Relaxed structures: TaCo

Films of TaCo with (10-10) faces were cut to different thicknesses. Each has the bulk's composition, and bare surfaces. The in-plane lattice was held at the bulk's, and all atoms relaxed.

TaCo (P63/mmc), relaxed in r2SCAN:
{"group": "P6_3/mmc", "cell": {"a": 4.981, "c": 7.731}, "sites": [["Co", "6h", 0.1775, 0.355, 0.75], ["Ta", "2a", 0, 0, 0], ["Ta", "4f", "1/3", "2/3", 0.0649]]}

TaCo (P63/mmc), relaxed in PBEsol:
{"group": "P6_3/mmc", "cell": {"a": 4.954, "c": 7.713}, "sites": [["Co", "6h", 0.1773, 0.3545, 0.75], ["Ta", "2a", 0, 0, 0], ["Ta", "4f", "1/3", "2/3", 0.0641]]}

TaCo (P63/mmc), relaxed in r2SCAN+rVV10:
{"group": "P6_3/mmc", "cell": {"a": 4.966, "c": 7.712}, "sites": [["Co", "6h", 0.1775, 0.355, 0.75], ["Ta", "2a", 0, 0, 0], ["Ta", "4f", "1/3", "2/3", 0.065]]}

The (10-10) surface of TaCo (P63/mmc), 4.3 Å film, spin-polarized, relaxed in r2SCAN:
12
Lattice="4.9809 0 0 0 7.7313 0 0 0 16.0422" pbc="T T F"
Co 2.49 1.933 6.409
Ta 0 0.519 6.718
Ta 0 3.347 6.718
Co 1.145 5.798 7.32
Co 3.836 5.798 7.32
Ta 2.49 0 8.021
Ta 2.49 3.866 8.021
Co 1.145 1.933 8.722
Co 3.836 1.933 8.722
Ta 0 4.384 9.324
Ta 0 7.213 9.324
Co 2.49 5.798 9.633

The (10-10) surface of TaCo (P63/mmc), 4.3 Å film, spin-polarized, relaxed in PBEsol:
12
Lattice="4.9543 0 0 0 7.713 0 0 0 16.0422" pbc="T T F"
Co 2.477 1.928 6.542
Ta 0 0.487 6.747
Ta 0 3.369 6.747
Co 1.133 5.785 7.355
Co 3.822 5.785 7.355
Ta 2.477 0 8.021
Ta 2.477 3.857 8.021
Co 1.133 1.928 8.688
Co 3.822 1.928 8.688
Ta 0 4.344 9.295
Ta 0 7.226 9.295
Co 2.477 5.785 9.5

The (10-10) surface of TaCo (P63/mmc), 8.6 Å film, relaxed in r2SCAN:
24
Lattice="4.9809 0 0 0 7.7313 0 0 0 20.3328" pbc="T T F"
Co 2.49 1.933 6.559
Ta 0 0.602 6.74
Ta 0 3.264 6.74
Co 1.067 5.798 7.411
Co 3.914 5.798 7.411
Ta 2.49 3.908 7.904
Ta 2.49 7.689 7.904
Co 1.201 1.933 8.794
Co 3.779 1.933 8.794
Ta 0 4.327 9.499
Co 2.49 5.798 9.518
Ta 0 7.27 9.499
Ta 2.49 0.461 10.834
Co 0 1.933 10.815
Ta 2.49 3.405 10.834
Co 1.289 5.798 11.539
Co 3.692 5.798 11.539
Ta 0 0.042 12.429
Ta 0 3.823 12.429
Co 1.424 1.933 12.922
Co 3.557 1.933 12.922
Ta 2.49 4.467 13.593
Ta 2.49 7.13 13.593
Co 0 5.798 13.774

The (10-10) surface of TaCo (P63/mmc), 8.6 Å film, relaxed in PBEsol:
24
Lattice="4.9543 0 0 0 7.713 0 0 0 20.3328" pbc="T T F"
Co 2.477 1.928 6.566
Ta 0 0.592 6.766
Ta 0 3.265 6.766
Co 1.072 5.785 7.42
Co 3.882 5.785 7.42
Ta 2.477 3.893 7.917
Ta 2.477 7.677 7.917
Co 1.192 1.928 8.8
Co 3.762 1.928 8.8
Ta 0 4.316 9.5
Co 2.477 5.785 9.522
Ta 0 7.253 9.5
Ta 2.477 0.46 10.833
Co 0 1.928 10.811
Ta 2.477 3.397 10.833
Co 1.285 5.785 11.533
Co 3.67 5.785 11.533
Ta 0 0.036 12.416
Ta 0 3.82 12.416
Co 1.405 1.928 12.913
Co 3.549 1.928 12.913
Ta 2.477 4.448 13.566
Ta 2.477 7.121 13.566
Co 0 5.785 13.767

The (10-10) surface of TaCo (P63/mmc), 12.9 Å film, relaxed in r2SCAN:
36
Lattice="4.9809 0 0 0 7.7313 0 0 0 24.6234" pbc="T T F"
Co 2.49 1.933 6.538
Ta 0 0.601 6.72
Ta 0 3.264 6.72
Co 1.071 5.798 7.404
Co 3.91 5.798 7.404
Ta 2.49 3.9 7.908
Ta 2.49 7.697 7.908
Co 1.195 1.933 8.778
Co 3.786 1.933 8.778
Ta 0 4.338 9.461
Co 2.49 5.798 9.524
Ta 0 7.259 9.461
Ta 2.49 0.491 10.848
Co 0 1.933 10.796
Ta 2.49 3.375 10.848
Co 1.326 5.798 11.553
Co 3.655 5.798 11.553
Ta 0 0 12.312
Ta 0 3.866 12.312
Co 1.326 1.933 13.071
Co 3.655 1.933 13.071
Ta 2.49 4.357 13.775
Co 0 5.798 13.828
Ta 2.49 7.24 13.775
Co 2.49 1.933 15.1
Ta 0 0.472 15.163
Ta 0 3.394 15.163
Co 1.195 5.798 15.846
Co 3.786 5.798 15.846
Ta 2.49 0.035 16.715
Ta 2.49 3.831 16.715
Co 1.071 1.933 17.22
Co 3.91 1.933 17.22
Ta 0 4.467 17.904
Ta 0 7.13 17.904
Co 2.49 5.798 18.086

The (10-10) surface of TaCo (P63/mmc), 12.9 Å film, relaxed in PBEsol:
36
Lattice="4.9543 0 0 0 7.713 0 0 0 24.6234" pbc="T T F"
Co 2.477 1.928 6.563
Ta 0 0.589 6.76
Ta 0 3.267 6.76
Co 1.077 5.785 7.419
Co 3.877 5.785 7.419
Ta 2.477 3.887 7.931
Ta 2.477 7.683 7.931
Co 1.188 1.928 8.798
Co 3.766 1.928 8.798
Ta 0 4.329 9.474
Co 2.477 5.785 9.537
Ta 0 7.241 9.474
Co 0 1.928 10.804
Ta 2.477 0.478 10.856
Ta 2.477 3.378 10.856
Co 1.319 5.785 11.56
Co 3.636 5.785 11.56
Ta 0 0 12.312
Ta 0 3.857 12.312
Co 1.319 1.928 13.064
Co 3.636 1.928 13.064
Ta 2.477 4.335 13.768
Co 0 5.785 13.82
Ta 2.477 7.235 13.768
Ta 0 0.472 15.149
Co 2.477 1.928 15.087
Ta 0 3.384 15.149
Co 1.188 5.785 15.826
Co 3.766 5.785 15.826
Ta 2.477 0.03 16.692
Ta 2.477 3.826 16.692
Co 1.077 1.928 17.205
Co 3.877 1.928 17.205
Ta 0 4.446 17.863
Ta 0 7.124 17.863
Co 2.477 5.785 18.06

The (10-10) surface of TaCo (P63/mmc), 12.9 Å film, relaxed in r2SCAN+rVV10:
36
Lattice="4.9659 0 0 0 7.7121 0 0 0 24.6234" pbc="T T F"
Co 2.483 1.928 6.549
Ta 0 0.597 6.729
Ta 0 3.259 6.729
Co 1.069 5.784 7.412
Co 3.897 5.784 7.412
Ta 2.483 3.89 7.92
Ta 2.483 7.678 7.92
Co 1.191 1.928 8.787
Co 3.775 1.928 8.787
Ta 0 4.328 9.47
Co 2.483 5.784 9.531
Ta 0 7.24 9.47
Co 0 1.928 10.799
Ta 2.483 0.491 10.853
Ta 2.483 3.366 10.853
Co 1.322 5.784 11.555
Co 3.644 5.784 11.555
Ta 0 0 12.312
Ta 0 3.856 12.312
Co 1.322 1.928 13.069
Co 3.644 1.928 13.069
Ta 2.483 4.347 13.77
Co 0 5.784 13.824
Ta 2.483 7.222 13.77
Co 2.483 1.928 15.093
Ta 0 0.472 15.154
Ta 0 3.384 15.154
Co 1.191 5.784 15.836
Co 3.775 5.784 15.836
Ta 2.483 0.034 16.703
Ta 2.483 3.822 16.703
Co 1.069 1.928 17.211
Co 3.897 1.928 17.211
Ta 0 4.453 17.894
Ta 0 7.115 17.894
Co 2.483 5.784 18.074
